Crystal record: TiAlSb2 (P-4m2)

This crystal was modelled from TiAlN2 (P-4m2; itself made from GaAlN2 by substitution) by replacing N by Sb.

Method
Structure relaxed by PBE in the program VASP. Also run on that structure: TPSS (VASP). Relaxed separately: the machine-learned potential SevenNet-l3i5.

Computing times, on virtual CPUs of a shared server
Method | k-points | One run
PBE (VASP) | 9×9×7 | 2.3 min on 1 CPU
TPSS (VASP) | 9×9×7 | 6.6 min on 2 CPUs
SevenNet-l3i5 | n/a | under 1 s on 1 CPU
One run is the wall time to compute the 4-atom cell from scratch, at fixed geometry with those k-points, plus any analysis of its bands, orbitals and charges, which differs between methods.

The plasma energy is the unscreened one, from the bands' slopes on the Fermi surface, which was sampled on a fine grid of its own, and not on the k-mesh. It is not the plasmon's energy, which is shifted by transitions between bands. Among metals that have been measured, Drude fits to optical data mostly come within 10% of such values for simple and noble metals. They are up to about 40% lower for transition metals and their compounds, and lower still for strongly correlated ones. The mean over directions is a root mean square. Bulk TiAlSb2 was computed with parallel spins. At its relaxed geometry under PBE, the lower of two antiparallel starts ends about 25 meV per magnetic atom higher, and no other order was tried.

Properties
Method | Formation energy (eV/atom) | Spin moment per atom (μB) | Volume per atom (Å³) | Drude plasma energy (mean over directions), in eV
PBE | 0.086 | 0.24 | 31.13 | 1.69
SevenNet-l3i5 | −0.027 | n/a | 30.95 | n/a
TPSS | n/a | 0.25 | n/a | n/a

It has no band gap in PBE, and the states at the Fermi level are mainly Ti d.

Stability
At 0 K, SevenNet-l3i5 finds a vibration that is very soft or unstable. In PBE it is unstable against its elements.

Structure
The crystal is tetragonal (P-4m2). Its primitive cell in POSCAR format:
TiAlSb2
1.0
4.3876 0 0
0 4.3876 0
0 0 6.4675
Sb Al Ti
2 1 1
Direct
0.5 0 0.7467
0 0.5 0.2533
0.5 0.5 0.5
0 0 0